Computed properties of MgLaIrGe2 (I-4m2)

The starting structure is a calculated one from the Alexandria database (agm005016807).

Our DFT code relaxed the cell in r2SCAN, with our DFT code's soft PAW datasets, plane waves to 500 eV, Gaussian smearing of 0.1 eV. A copy was also relaxed with the hybrid HSE06 (our DFT code).

Computing times, on virtual CPUs of a shared AMD EPYC server
Method | k-points | One run
r2SCAN (our DFT code) | 9×9×9 | 65 s on 1 CPU
r2SCAN+SOC (our DFT code) | 9×9×9 | 3.2 min on 1 CPU
r2SCAN-L (VASP) | 9×9×9 | not given
HSE03 (our DFT code) | 7×7×7 | 80 s on 4 CPUs
HSE06 (our DFT code) | 7×7×7 | 79 s on 4 CPUs
One run is the wall time to compute the 5-atom cell from scratch, at fixed geometry with those k-points, plus any analysis of its bands, orbitals and charges, which differs between methods.

The plasma energy is the unscreened one, from the bands' slopes on the Fermi surface, which was sampled on a fine grid of its own, and not on the k-mesh. It is not the plasmon's energy, which is shifted by transitions between bands. Among metals that have been measured, Drude fits to optical data mostly come within 10% of such values for simple and noble metals. They are up to about 40% lower for transition metals and their compounds, and lower still for strongly correlated ones. The mean over directions is a root mean square. Spin-orbit coupling can matter with Ir: in tests on metals with 5d elements, it lowered the plasma energy by 5% typically and 17% at most. The resistivity is only the part that phonons cause in a perfect, ordered crystal, by the Boltzmann equation with harmonic phonons and no thermal expansion. In tests, half of 74 compounds measured 1.1 to 2 times r2SCAN's value, or 1.2 to 2.1 times PBEsol's, in part from their defects. A quarter measured more, carbides often several times as much, and a few about a third less than was computed. Spin-orbit coupling is left out, and can matter with Ir: in tests with Ta, W, Re, Ir and Pt, leaving it out put the resistivity 4 to 36% low. The mean over directions is the inverse of the mean conductivity, and is near a polycrystal's value. HSE06 tends to make a metal's bands too wide and its moments too large, so a GGA is often nearer to measurement.

Tetragonal, I-4m2 (No. 119), with a = 4.202 Å, c = 11.140 Å
Mg 2c (0, 1/2, 1/4)
Ge 4e (0, 0, 0.3844)
La 2a (0, 0, 0)
Ir 2d (1/2, 0, 1/4)

Property | r2SCAN | HSE06
Formation energy (eV/atom) | −0.727 | −0.755
Volume per atom (Å³) | 19.67 | 19.52
Resistivity from phonons at 300 K (mean over directions), in μΩ cm | 32.7 | n/a
Drude plasma energy (mean over directions), in eV | 3.32 | n/a

It has no band gap in r2SCAN, and the states at the Fermi level are mainly Ir d, La d and Ge p. It has none in HSE03 or HSE06 either.

At 0 K, r2SCAN finds no imaginary vibration in a supercell of 135 atoms.